Hf2Re3Fe (R-3m)

This crystal was built from Hf2Mn3Fe (R-3m) by replacing Mn by Re.

Method
We optimised the atoms and lattice with plane-wave PBEsol in VASP, keeping the symmetry. We then ran r2SCAN (VASP) on the result. For comparison we relaxed it with the machine-learned potential SevenNet-l3i5.

Computing times, on virtual CPUs of a shared Intel Xeon server
Method | k-points | One run
PBEsol (VASP) | 10×10×10 | not given
r2SCAN (VASP) | 10×10×10 | not given
SevenNet-l3i5 | n/a | under 1 s on 1 CPU
PBEsol+DMFT (w2dynamics) | 10×10×10 | 7.8 min on 8 CPUs
One run is the wall time to compute the 6-atom cell from scratch, at fixed geometry with those k-points, plus any analysis of its bands, orbitals and charges, which differs between methods. DMFT's k-points and times are for primitive cells, which can have fewer atoms, and one run covers its bands and all the iterations of its loop.

The density of states is a broadened average over interpolated bands, and can be 20% or more from the value at the Fermi level itself. Bulk Hf2Re3Fe was computed with parallel spins. At its relaxed geometry under PBEsol, the lower of two antiparallel starts ends about 35 meV per magnetic atom higher, and no other order was tried.

Structure
The crystal is trigonal (R-3m). Its primitive cell in extended XYZ format, in Å:
6
Lattice="0 4.2043 2.9708 2.5728 4.2043 -1.4854 -2.5728 4.2043 -1.4854" pbc="T T T"
Re -1.286 2.102 -0.743
Re 0 2.102 1.485
Re 1.286 2.102 -0.743
Fe 0 0 0
Hf 0 4.74 0
Hf 0 7.873 0

Properties
Property | Method and value
Formation energy (eV/atom) | PBEsol gives −0.361, SevenNet-l3i5 gives −0.348
Spin moment per atom (μB) | PBEsol gives 0.38, r2SCAN gives 0.50
Volume per atom (Å³) | PBEsol gives 16.07, SevenNet-l3i5 gives 16.50
Bulk modulus (GPa) | SevenNet-l3i5 gives 223
Density of states at E_F (states/eV per atom) | PBEsol gives 0.90, r2SCAN gives 0.59

It has no band gap in PBEsol, and the states at the Fermi level are mainly Re d and Fe d. OFR2 in the program VASP has no result, as it failed a test of convergence. Dynamical mean-field theory (PBEsol+DMFT in w2dynamics; U = 6.6 eV and J = 0.82 eV on Fe d) describes the paramagnet at 600 K. Such results depend on U and J. The paramagnet is a metal whose quasiparticles are damped, so its mass enhancement is rough. It has a mass enhancement of 1.8 and unscreened d moments of up to 1.3 μB.

Stability
At 0 K, SevenNet-l3i5 finds no imaginary vibration in a supercell of 48 atoms.